Relaxed structures: Ga7AlSb8

Biaxial strain was applied to Ga7AlSb8 in the (001) plane. Positive strain is tensile. The atoms and the rest of the lattice relaxed, so that the only stress is the imposed one.

Ga7AlSb8 (Pmm2), -0.8% biaxial strain in the (001) plane, relaxed in PBEsol (VASP):
{"group": "Pmm2", "cell": {"a": 4.299, "b": 8.6, "c": 12.285}, "sites": [["Al", "1b", 0, 0.5, 0.0003], ["Ga", "1a", 0, 0, 0.4999], ["Ga", "1a", 0, 0, 0.9998], ["Ga", "1b", 0, 0.5, 0.5001], ["Ga", "2h", 0.5, 0.2492, 0.2507], ["Ga", "2h", 0.5, 0.2492, 0.7493], ["Sb", "1c", 0.5, 0, 0.1249], ["Sb", "1c", 0.5, 0, 0.6243], ["Sb", "1d", 0.5, 0.5, 0.1268], ["Sb", "1d", 0.5, 0.5, 0.625], ["Sb", "2g", 0, 0.2489, 0.8742], ["Sb", "2g", 0, 0.2497, 0.3753]]}

Ga7AlSb8 (Pmm2), -1.6% biaxial strain in the (001) plane, relaxed in PBEsol (VASP):
{"group": "Pmm2", "cell": {"a": 4.265, "b": 8.531, "c": 12.375}, "sites": [["Al", "1b", 0, 0.5, 0.0003], ["Ga", "1a", 0, 0, 0.4999], ["Ga", "1a", 0, 0, 0.9997], ["Ga", "1b", 0, 0.5, 0.5001], ["Ga", "2h", 0.5, 0.2491, 0.2507], ["Ga", "2h", 0.5, 0.2492, 0.7493], ["Sb", "1c", 0.5, 0, 0.1249], ["Sb", "1c", 0.5, 0, 0.6243], ["Sb", "1d", 0.5, 0.5, 0.1269], ["Sb", "1d", 0.5, 0.5, 0.625], ["Sb", "2g", 0, 0.249, 0.8741], ["Sb", "2g", 0, 0.2497, 0.3754]]}

Ga7AlSb8 (Pmm2), -2.4% biaxial strain in the (001) plane, relaxed in PBEsol (VASP):
{"group": "Pmm2", "cell": {"a": 4.23, "b": 8.462, "c": 12.463}, "sites": [["Al", "1b", 0, 0.5, 0.0003], ["Ga", "1a", 0, 0, 0.4998], ["Ga", "1a", 0, 0, 0.9998], ["Ga", "1b", 0, 0.5, 0.5001], ["Ga", "2h", 0.5, 0.2491, 0.2507], ["Ga", "2h", 0.5, 0.2491, 0.7493], ["Sb", "1c", 0.5, 0, 0.1249], ["Sb", "1c", 0.5, 0, 0.6242], ["Sb", "1d", 0.5, 0.5, 0.1269], ["Sb", "1d", 0.5, 0.5, 0.6251], ["Sb", "2g", 0, 0.249, 0.8741], ["Sb", "2g", 0, 0.2498, 0.3753]]}

Ga7AlSb8 (Pmm2), -2.4% biaxial strain in the (001) plane, other dimensions held, relaxed in PBEsol (VASP):
{"group": "Pmm2", "cell": {"a": 4.23, "b": 8.462, "c": 12.194}, "sites": [["Al", "1b", 0, 0.5, 0.0003], ["Ga", "1a", 0, 0, 0.4999], ["Ga", "1a", 0, 0, 0.9997], ["Ga", "1b", 0, 0.5, 0.5001], ["Ga", "2h", 0.5, 0.249, 0.2508], ["Ga", "2h", 0.5, 0.2492, 0.7492], ["Sb", "1c", 0.5, 0, 0.1248], ["Sb", "1c", 0.5, 0, 0.6242], ["Sb", "1d", 0.5, 0.5, 0.127], ["Sb", "1d", 0.5, 0.5, 0.625], ["Sb", "2g", 0, 0.2489, 0.8741], ["Sb", "2g", 0, 0.2497, 0.3754]]}
